Relaxed structures: Ti4Co7Ge6

One point defect at a time was put into Ti4Co7Ge6: Ti vacancy; Ge-on-Co antisite (6-fold site). The perfect cell has 34 atoms. Its lattice was held, and the atoms relaxed.

A neutral Ti vacancy in Ti4Co7Ge6 (Im-3m), 34-atom cell, relaxed in PBEsol (GPAW):
{"group": "R-3m", "cell": {"a": 10.706, "c": 13.112}, "sites": [["Co", "6c", 0, 0, 0.2442], ["Co", "18f", 0, 0.253, 0], ["Co", "18g", 0, 0.254, 0.5], ["Ge", "18h", 0.0983, 0.1967, 0.6399], ["Ge", "18h", 0.1041, 0.2081, 0.1438], ["Ti", "3a", 0, 0, 0], ["Ti", "9d", 0, 0.5, 0.5], ["Ti", "9e", 0, 0.5, 0]]}

A neutral Ge-on-Co antisite (6-fold site) in Ti4Co7Ge6 (Im-3m), 34-atom cell, relaxed in PBEsol (GPAW):
{"group": "Pm-3m", "cell": {"a": 7.57}, "sites": [["Co", "1b", 0.5, 0.5, 0.5], ["Co", "12h", 0, 0.253, 0.5], ["Ge", "1a", 0, 0, 0], ["Ge", "6e", 0, 0, 0.3259], ["Ge", "6f", 0.1886, 0.5, 0.5], ["Ti", "8g", 0.2519, 0.2519, 0.2519]]}
